Relaxed structures: Ba2BiSbO6

A uniaxial stress strained Ba2BiSbO6 along [111]. Positive strain is tensile. The atoms and the rest of the lattice relaxed, so that the only stress is the imposed one.

Ba2BiSbO6 (Fm-3m), -2% uniaxial strain along [111], relaxed in PBE (VASP):
{"group": "R-3m", "cell": {"a": 6.173, "c": 14.723}, "sites": [["Ba", "6c", 0, 0, 0.2484], ["Bi", "3b", 0, 0, 0.5], ["O", "18h", 0.0248, 0.5124, 0.7455], ["Sb", "3a", 0, 0, 0]]}

Ba2BiSbO6 (Fm-3m), -1% uniaxial strain along [111], relaxed in PBE (VASP):
{"group": "R-3m", "cell": {"a": 6.153, "c": 14.873}, "sites": [["Ba", "6c", 0, 0, 0.2491], ["Bi", "3b", 0, 0, 0.5], ["O", "18h", 0.0238, 0.5119, 0.745], ["Sb", "3a", 0, 0, 0]]}

Ba2BiSbO6 (Fm-3m), +1% uniaxial strain along [111], relaxed in PBE (VASP):
{"group": "R-3m", "cell": {"a": 6.113, "c": 15.174}, "sites": [["Ba", "6c", 0, 0, 0.2512], ["Bi", "3b", 0, 0, 0.5], ["O", "18h", 0.0214, 0.5107, 0.7437], ["Sb", "3a", 0, 0, 0]]}

Ba2BiSbO6 (Fm-3m), +2% uniaxial strain along [111], relaxed in PBE (VASP):
{"group": "R-3m", "cell": {"a": 6.093, "c": 15.324}, "sites": [["Ba", "6c", 0, 0, 0.2527], ["Bi", "3b", 0, 0, 0.5], ["O", "18h", 0.02, 0.51, 0.7429], ["Sb", "3a", 0, 0, 0]]}

Ba2BiSbO6 (Fm-3m), +2% uniaxial strain along [111], other dimensions held, relaxed in PBE (VASP):
{"group": "R-3m", "cell": {"a": 6.133, "c": 15.324}, "sites": [["Ba", "6c", 0, 0, 0.2522], ["Bi", "3b", 0, 0, 0.5], ["O", "18h", 0.0209, 0.5104, 0.7431], ["Sb", "3a", 0, 0, 0]]}
